Relaxed structures: Pb2Sn2SSe3

One point defect at a time was put into Pb2Sn2SSe3: S vacancy; S-on-Se antisite (next to 3 Pb and 3 Sn); Sn vacancy. The perfect cell has 32 atoms. Its lattice was held, and the atoms relaxed.

Pb2Sn2SSe3 (R-3m), relaxed in r2SCAN (VASP):
{"group": "R-3m", "cell": {"a": 4.277, "c": 41.939}, "sites": [["Pb", "6c", 0, 0, 0.3738], ["S", "3a", 0, 0, 0], ["Se", "3b", 0, 0, 0.5], ["Se", "6c", 0, 0, 0.249], ["Sn", "6c", 0, 0, 0.1254]]}

Pb2Sn2SSe3 (R-3m), relaxed in PBEsol (VASP):
{"group": "R-3m", "cell": {"a": 4.224, "c": 41.425}, "sites": [["Pb", "6c", 0, 0, 0.3737], ["S", "3a", 0, 0, 0], ["Se", "3b", 0, 0, 0.5], ["Se", "6c", 0, 0, 0.249], ["Sn", "6c", 0, 0, 0.1254]]}

A neutral S vacancy in Pb2Sn2SSe3 (R-3m), 32-atom cell, relaxed in r2SCAN (VASP):
{"group": "R-3m", "cell": {"a": 8.554, "c": 41.939}, "sites": [["Pb", "6c", 0, 0, 0.3734], ["Pb", "18h", 0.0072, 0.5036, 0.6274], ["S", "9e", 0, 0.5, 0], ["Se", "3b", 0, 0, 0.5], ["Se", "6c", 0, 0, 0.251], ["Se", "9d", 0, 0.5, 0.5], ["Se", "18h", 0.001, 0.5005, 0.7506], ["Sn", "6c", 0, 0, 0.1252], ["Sn", "18h", 0.0011, 0.5006, 0.8752]]}

A neutral S vacancy in Pb2Sn2SSe3 (R-3m), 32-atom cell, relaxed in PBEsol (VASP):
{"group": "R-3m", "cell": {"a": 8.449, "c": 41.425}, "sites": [["Pb", "6c", 0, 0, 0.3734], ["Pb", "18h", 0.0074, 0.5037, 0.6275], ["S", "9e", 0, 0.5, 0], ["Se", "3b", 0, 0, 0.5], ["Se", "6c", 0, 0, 0.2516], ["Se", "9d", 0, 0.5, 0.5], ["Se", "18h", 0.0013, 0.5006, 0.7507], ["Sn", "6c", 0, 0, 0.1253], ["Sn", "18h", 0.0013, 0.5007, 0.8752]]}

A neutral S-on-Se antisite (next to 3 Pb and 3 Sn) in Pb2Sn2SSe3 (R-3m), 32-atom cell, relaxed in r2SCAN (VASP) (doubtful: the cells may differ in a second way, such as a distortion that only some of them made, so their differences needn't come from the stated change):
{"group": "R3m", "cell": {"a": 8.554, "c": 41.939}, "sites": [["Pb", "3a", 0, 0, 0.1248], ["Pb", "3a", 0, 0, 0.8722], ["Pb", "9b", 0.167, 0.334, 0.206], ["Pb", "9b", 0.168, 0.336, 0.4578], ["S", "3a", 0, 0, 0.2546], ["S", "3a", 0, 0, 0.5038], ["S", "9b", 0.0017, 0.5009, 0.5017], ["Se", "3a", 0, 0, 0.0017], ["Se", "3a", 0, 0, 0.7514], ["Se", "9b", 0.0021, 0.501, 0.2523], ["Se", "9b", 0.0022, 0.5011, 0.7503], ["Se", "9b", 0.003, 0.5015, 0.0012], ["Sn", "3a", 0, 0, 0.3729], ["Sn", "3a", 0, 0, 0.6233], ["Sn", "9b", 0.1694, 0.3389, 0.7061], ["Sn", "9b", 0.1726, 0.3452, 0.9564]]}

A neutral S-on-Se antisite (next to 3 Pb and 3 Sn) in Pb2Sn2SSe3 (R-3m), 32-atom cell, relaxed in PBEsol (VASP):
{"group": "R3m", "cell": {"a": 8.449, "c": 41.425}, "sites": [["Pb", "3a", 0, 0, 0.1262], ["Pb", "3a", 0, 0, 0.8735], ["Pb", "9b", 0.0004, 0.5002, 0.1264], ["Pb", "9b", 0.0042, 0.5021, 0.8743], ["S", "3a", 0, 0, 0.2516], ["S", "3a", 0, 0, 0.5017], ["S", "9b", 0.1667, 0.3333, 0.8335], ["Se", "3a", 0, 0, 0.7493], ["Se", "3a", 0, 0, 0.9991], ["Se", "9b", 0.0002, 0.5001, 0.749], ["Se", "9b", 0.0003, 0.5001, 0.2511], ["Se", "9b", 0.0006, 0.5003, 0.9999], ["Sn", "3a", 0, 0, 0.3745], ["Sn", "3a", 0, 0, 0.6253], ["Sn", "9b", 0.1676, 0.3352, 0.7075], ["Sn", "9b", 0.1701, 0.3402, 0.9577]]}

A neutral Sn vacancy in Pb2Sn2SSe3 (R-3m), 32-atom cell, relaxed in r2SCAN (VASP):
{"group": "R3m", "cell": {"a": 8.554, "c": 41.939}, "sites": [["Pb", "3a", 0, 0, 0.3783], ["Pb", "3a", 0, 0, 0.6291], ["Pb", "9b", 0.0007, 0.5003, 0.6273], ["Pb", "9b", 0.169, 0.3381, 0.7097], ["S", "3a", 0, 0, 0.9992], ["S", "9b", 0.1729, 0.3458, 0.3309], ["Se", "3a", 0, 0, 0.2478], ["Se", "3a", 0, 0, 0.4986], ["Se", "3a", 0, 0, 0.7502], ["Se", "9b", 0.0255, 0.5127, 0.5023], ["Se", "9b", 0.1685, 0.3371, 0.084], ["Se", "9b", 0.1778, 0.3555, 0.5785], ["Sn", "3a", 0, 0, 0.8731], ["Sn", "9b", 0.0025, 0.5013, 0.1257], ["Sn", "9b", 0.004, 0.502, 0.8743]]}

A neutral Sn vacancy in Pb2Sn2SSe3 (R-3m), 32-atom cell, relaxed in PBEsol (VASP):
{"group": "R3m", "cell": {"a": 8.449, "c": 41.425}, "sites": [["Pb", "3a", 0, 0, 0.1277], ["Pb", "3a", 0, 0, 0.877], ["Pb", "9b", 0.1667, 0.3334, 0.4601], ["Pb", "9b", 0.1687, 0.3373, 0.2086], ["S", "3a", 0, 0, 0.5002], ["S", "9b", 0.171, 0.3419, 0.8323], ["Se", "3a", 0, 0, 0.2509], ["Se", "3a", 0, 0, 0.7488], ["Se", "3a", 0, 0, 0.9995], ["Se", "9b", 0.015, 0.5075, 0.0013], ["Se", "9b", 0.168, 0.336, 0.5846], ["Se", "9b", 0.1717, 0.3434, 0.0805], ["Sn", "3a", 0, 0, 0.3725], ["Sn", "9b", 0.0025, 0.5013, 0.6249], ["Sn", "9b", 0.0029, 0.5015, 0.3737]]}
